Relaxed structures: BiSbTe

Films of BiSbTe with (11-20) faces were cut to different thicknesses. Each has the bulk's composition, and bare surfaces. The in-plane lattice was held at the bulk's, and all atoms relaxed.

The (11-20) surface of BiSbTe (P3m1), 4.4 Å film, relaxed in PBEsol (VASP):
18
Lattice="17.5457 0 0 0 7.5872 0 0 0 15.1891" pbc="T T F"
Sb 11.372 3.479 6.466
Bi 7.784 1.432 6.566
Sb 6.134 3.974 6.58
Bi 9.833 6.086 6.557
Te 17.431 3.777 6.708
Te 4.186 6.842 6.744
Sb 15.469 6.229 6.82
Bi 2.06 1.494 7.041
Te 13.459 0.831 7.067
Te 13.459 4.624 8.122
Bi 2.06 5.287 8.148
Sb 15.469 2.435 8.369
Te 4.186 3.048 8.445
Te 17.431 7.57 8.481
Sb 6.134 0.18 8.609
Bi 9.833 2.292 8.632
Bi 7.784 5.226 8.623
Sb 11.372 7.273 8.724

The (11-20) surface of BiSbTe (P3m1), 6.6 Å film, relaxed in PBEsol (VASP):
27
Lattice="17.5457 0 0 0 7.5872 0 0 0 17.3783" pbc="T T F"
Bi 0.826 0.891 5.23
Te 14.224 1.392 6.387
Sb 16.112 6.85 6.381
Te 2.985 6.988 6.405
Te 0.232 3.489 6.52
Sb 5.348 3.241 6.664
Sb 12.365 4.174 6.676
Bi 7.425 1.146 7.166
Bi 10.211 6.232 7.166
Te 0.049 0.01 8.689
Sb 12.26 0.246 8.689
Te 3.619 2.235 8.689
Sb 15.843 2.568 8.689
Bi 10.696 2.811 8.689
Bi 7.013 4.619 8.689
Bi 2.001 5.011 8.689
Te 14.173 5.154 8.689
Sb 5.44 7.176 8.689
Bi 7.425 1.146 10.212
Bi 10.211 6.232 10.213
Sb 5.348 3.241 10.714
Sb 12.365 4.174 10.702
Te 0.232 3.489 10.858
Te 14.224 1.392 10.991
Sb 16.112 6.85 10.997
Te 2.985 6.988 10.973
Bi 0.826 0.891 12.148

The (11-20) surface of BiSbTe (P3m1), 8.8 Å film, relaxed in PBEsol (VASP):
36
Lattice="17.5457 0 0 0 7.5872 0 0 0 19.5674" pbc="T T F"
Bi 7.953 1.774 6.204
Te 17.067 3.427 6.513
Bi 9.91 6.256 6.488
Sb 11.754 3.863 6.607
Sb 6.076 4.114 6.561
Te 13.502 0.847 6.672
Sb 15.368 5.848 6.73
Te 3.811 6.622 7.344
Bi 2.124 1.444 7.803
Sb 6.33 0.457 8.255
Sb 15.406 2.128 8.418
Bi 9.892 2.535 8.437
Te 13.584 4.712 8.648
Bi 7.8 5.444 8.554
Te 17.123 7.162 8.622
Sb 11.476 7.576 8.554
Te 4.485 3.083 8.657
Bi 1.795 4.787 8.667
Te 13.584 0.918 10.92
Bi 1.795 0.993 10.901
Te 17.123 3.369 10.945
Te 4.485 6.876 10.91
Bi 7.8 1.651 11.014
Sb 11.476 3.782 11.014
Sb 15.406 5.922 11.149
Bi 9.892 6.329 11.13
Sb 6.33 4.25 11.312
Bi 2.124 5.237 11.764
Te 3.811 2.829 12.224
Sb 15.368 2.055 12.837
Te 13.502 4.64 12.895
Sb 11.754 0.069 12.96
Sb 6.076 0.32 13.006
Bi 9.91 2.462 13.079
Te 17.067 7.221 13.055
Bi 7.953 5.568 13.364
